Tetragonal Pb3Hf2S7 from first principles

This crystal was derived from Pb3Zr2Te7 (I4/mmm; itself made from Ba3Zr2S7 by substitution) by replacing Te by S, then replacing Zr by Hf.

How was it computed?
Structure relaxed by PBEsol in a DFT program. Also run on that structure: the hybrid r2SCANh. Relaxed separately: the machine-learned potential PET-OMat-S.

Computing times, on virtual CPUs of a shared Intel Xeon (Granite Rapids) server
Method | k-points | One run
PBEsol | 6×6×6 | 2.5 min on 1 CPU
r2SCAN | 6×6×6 | 1.7 min on 1 CPU
r2SCANh | 3×3×3 | 2.5 min on 4 CPUs
PET-OMat-S | n/a | 1.1 s on 1 CPU
One run is the wall time to compute the 12-atom cell from scratch, at fixed geometry with those k-points, plus any analysis of its bands, orbitals and charges, which differs between methods.

A machine-learned potential finds that this structure, once disturbed, distorts and gains at least 129 meV per atom. The r2SCANh k-mesh misses a band edge, which was reached by a step of 0.19 eV along the PBEsol bands. Spin-orbit coupling is left out of the properties listed below, though the crystal holds Pb. The formation energy's elemental references include the S8 molecule.

Where are the atoms?
data_Pb3Hf2S7
_symmetry_space_group_name_H-M 'I4/mmm'
_symmetry_Int_Tables_number 139
_cell_length_a 4.901
_cell_length_b 4.901
_cell_length_c 24.109
_cell_angle_alpha 90
_cell_angle_beta 90
_cell_angle_gamma 90
loop_
_atom_site_label
_atom_site_fract_x
_atom_site_fract_y
_atom_site_fract_z
Hf1 0 0 0.3957
S1 0 0.5 0.097
S2 0 0 0.5
S3 0 0 0.2942
Pb1 0 0 0.1789
Pb2 0 0 0

What does the calculation predict?
Property | PBEsol | r2SCANh | PET-OMat-S
Band gap (eV) | 0.51 | 1.43 | n/a
Formation energy (eV/atom) | −0.888 | n/a | −0.876
Volume per atom (Å³) | 24.12 | n/a | 25.11
Harmonic-mean electron mass (m_e) | 0.266 | n/a | n/a

In PBEsol the gap is indirect; the valence edge is mainly S p; the conduction edge is mainly Hf d.

What is known of its stability?
At 0 K, PET-OMat-S finds it unstable, with imaginary vibration at the zone centre (down to 104i cm⁻¹).